Computed properties of BaPH (R3m)

The starting structure is a calculated one from the Open Quantum Materials Database.

Method
The geometry is from r2SCAN (VASP, 520 eV cutoff) under symmetry constraints. Single-point runs followed with the hybrid HSE06 (VASP).

Computing times, on virtual CPUs of a shared Intel Xeon server
Method | k-points | One run
r2SCAN (VASP) | 7×7×7 | not given
GLLB-SC (GPAW) | 7×7×7 | 23 s on 2 CPUs
r2SCAN-L (VASP) | 7×7×7 | not given
HSE06 (VASP) | 4×4×4 | not given
r2SCAN0 (VASP) | 4×4×4 | not given
RPA@r2SCAN (VASP) | n/a | not given
One run is the wall time to compute the 3-atom cell from scratch, at fixed geometry with those k-points, plus any analysis of its bands, orbitals and charges, which differs between methods. The RPA's time for a cell covers about twenty starts of its program, on the primitive cell and several k-meshes, which count as one run.

The formation energy's elemental references include orthorhombic P. A mobility here is the drift mobility that phonons alone allow, with no impurities, defects or alloy disorder; a Hall mobility can be 0.6 to 2 times that. It is from the Boltzmann equation at the r2SCAN geometry, with bands fitted to a separate HSE06 run and spin–orbit coupling added. The phonons and couplings are PBEsol's, as the program for them takes no meta-GGA. The phonons are adjusted to match the speeds of sound and zone-centre vibrations of r2SCAN (VASP), and PBEsol's permittivity is lowered by a rule tuned to measured ones. In tests with r2SCAN the mobility was 0.7 to 1.2 times the highest measured one for the purest crystals (Si, Ge, GaAs and InP). Across 33 crystals this ratio was typically 1.3, as it was with PBEsol, and between 0.8 and 5 in four cases out of five. A change of under about 10% can be numerical.

Structure
The crystal is trigonal (R3m). Its primitive cell in extended XYZ format, in Å:
3
Lattice="2.4604 1.4205 3.5513 -2.4604 1.4205 3.5513 0 -2.841 3.5513" pbc="T T T"
H 0 0 3.856
P 0 0 5.293
Ba 0 0 10.652

Properties
Property | r2SCAN | HSE06
Band gap (eV) | 1.08 | 1.52
Formation energy (eV/atom) | −0.913 | n/a
Volume per atom (Å³) | 24.82 | n/a
Electron mobility at 300 K (mean over directions), in cm²/(V s) | 42.8 | n/a

In r2SCAN the gap is indirect; the valence edge is mainly P p; the conduction edge is mainly Ba d and P p. r2SCAN0 typically makes a semiconductor's gap 0.7 eV too wide. The hybrid r2SCAN0 in the program VASP disagrees on the band gap, giving 2.33 eV. LDA in the program GPAW disagrees on the band gap, giving 0.45 eV.

Stability
At 0 K, r2SCAN finds no imaginary vibration at the zone centre. The RPA's numerical error is about 5 meV per atom in a crystal with a clear gap and 15 in one without, or at times three times that, so it doesn't resolve smaller differences. In RPA@r2SCAN (VASP), at the r2SCAN geometry, this crystal's formation energy from the elements is −0.878 eV/atom.